Computed properties of FeCoS2 (P-4m2)

FeCoS2 was derived from MnCoS2 (P-4m2) by replacing Mn by Fe.

The geometry is from r2SCAN+rVV10 (our DFT code, 500 eV cutoff) under symmetry constraints. Single-point runs followed with the hybrid HSE06 (our DFT code). Values from rVV10 (our DFT code) and rev-vdW-DF2 (VASP) follow a separate relaxation.

Computing times, on virtual CPUs of a shared AMD EPYC server
Method | k-points | One run
r2SCAN+rVV10 (our DFT code) | 10×10×7 | 48 s on 1 CPU
rVV10 (our DFT code) | 10×10×7 | 33 s on 1 CPU
rev-vdW-DF2 (VASP) | 10×10×7 | not given
r2SCAN+SOC (VASP) | 10×10×7 | not given
LAK (VASP) | 10×10×7 | not given
HSE06 (our DFT code) | 10×10×7 | 71 s on 4 CPUs
RPA@PBEsol (VASP) | n/a | not given
PBEsol+DMFT (w2dynamics) | 16×16×10 | not given
One run is the wall time to compute the 4-atom cell from scratch, at fixed geometry with those k-points, plus any analysis of its bands, orbitals and charges, which differs between methods. The RPA's time for a cell covers about twenty starts of its program, on the primitive cell and several k-meshes, which count as one run. DMFT's k-points and times are for primitive cells, which can have fewer atoms, and one run covers its bands and all the iterations of its loop.

The properties listed below are for a state with no moment on Co or Fe. The formation energy's elemental references include the S8 molecule. The Fermi velocity is from interpolated bands, which at times puts it 10 to 20% too low. HSE06 tends to make a metal's bands too wide and its moments too large, so a GGA is often nearer to measurement. The density of states is a broadened average over interpolated bands, and can be 20% or more from the value at the Fermi level itself.

Tetragonal, P-4m2 (No. 115), with a = 3.529 Å, c = 4.990 Å
S 2g (0, 1/2, 0.246)
Fe 1b (1/2, 1/2, 0)
Co 1a (0, 0, 0)

Property | r2SCAN+rVV10 | HSE06 | rVV10 | rev-vdW-DF2
Formation energy (eV/atom) | −0.431 | n/a | −0.549 | −0.612
Volume per atom (Å³) | 15.54 | n/a | 16.21 | 15.62
Bulk modulus (GPa) | n/a | n/a | 56 | n/a
Density of states at E_F (states/eV per atom) | 0.36 | 0.26 | 0.46 | 0.42
Shear modulus (GPa) | n/a | n/a | 33 | n/a
Highest phonon at Γ (cm⁻¹) | 417 | n/a | 384 | n/a
Mean Fermi velocity (10⁵ m/s) | 4.3 | 5.9 | 3.6 | 3.8

It has no band gap in r2SCAN+rVV10, and the states at the Fermi level are mainly Fe d, S p and Co d. It has none in HSE06 either. Dynamical mean-field theory (PBEsol+DMFT in w2dynamics; U = 7.3 eV and J = 0.88 eV on Co d; U = 6.6 eV and J = 0.82 eV on Fe d; a static U of 3 eV on S p) describes the paramagnet at 600 K. Such results depend on U and J, and some true Mott insulators stay metals. The paramagnet is a Fermi liquid. It has a mass enhancement of 1.4 and no large unscreened d moment.

At 0 K, r2SCAN+rVV10 finds no imaginary vibration at the zone centre. The RPA's numerical error is about 5 meV per atom in a crystal with a clear gap and 15 in one without (40 in a magnetic metal), or at times three times that, so it doesn't resolve smaller differences. Its formation energies count from magnetic elements whose own energies can be 0.1 to 0.2 eV per atom off. In RPA@PBEsol (VASP), at the r2SCAN+rVV10 geometry and so with some strain energy, this crystal's formation energy from the elements is −0.430 eV/atom.